Relaxed structures: CdO

Films of CdO with (110) faces were cut to different thicknesses. Each has the bulk's composition, and bare surfaces. The in-plane lattice was held at the bulk's, and all atoms relaxed.

The (110) surface of CdO (F-43m), 5.4 Å film, relaxed in PBEsol (Quantum ESPRESSO):
6
Lattice="5.0664 0 0 0 3.5825 0 0 0 16.5876" pbc="T T F"
O 3.716 0 6.489
Cd 2.694 1.791 6.7
Cd 5.002 0 8.294
O 1.177 1.791 8.294
Cd 2.694 1.791 9.888
O 3.716 0 10.098

The (110) surface of CdO (F-43m), 7.2 Å film, relaxed in PBEsol (Quantum ESPRESSO):
8
Lattice="5.0664 0 0 0 3.5825 0 0 0 18.3814" pbc="T T F"
O 3.722 0 6.466
Cd 2.713 1.791 6.78
Cd 5.029 0 8.209
O 1.203 1.791 8.337
O 3.736 0 10.044
Cd 2.496 1.791 10.173
Cd 0.18 0 11.602
O 1.188 1.791 11.916

The (110) surface of CdO (F-43m), 9.0 Å film, relaxed in PBEsol (Quantum ESPRESSO):
10
Lattice="5.0664 0 0 0 3.5825 0 0 0 20.1752" pbc="T T F"
O 3.746 0 6.481
Cd 2.733 1.791 6.748
Cd 5.023 0 8.262
O 1.206 1.791 8.295
O 3.759 0 10.088
Cd 2.49 1.791 10.088
Cd 5.023 0 11.913
O 1.206 1.791 11.881
Cd 2.733 1.791 13.428
O 3.746 0 13.694

The (110) surface of CdO (F-43m), 10.8 Å film, relaxed in PBEsol (Quantum ESPRESSO):
12
Lattice="5.0664 0 0 0 3.5825 0 0 0 21.969" pbc="T T F"
O 3.751 0 6.475
Cd 2.743 1.791 6.769
Cd 5.041 0 8.242
O 1.22 1.791 8.316
O 3.755 0 10.054
Cd 2.488 1.791 10.133
Cd 5.022 0 11.836
O 1.222 1.791 11.915
O 3.753 0 13.653
Cd 2.508 1.791 13.727
Cd 0.21 0 15.2
O 1.218 1.791 15.494
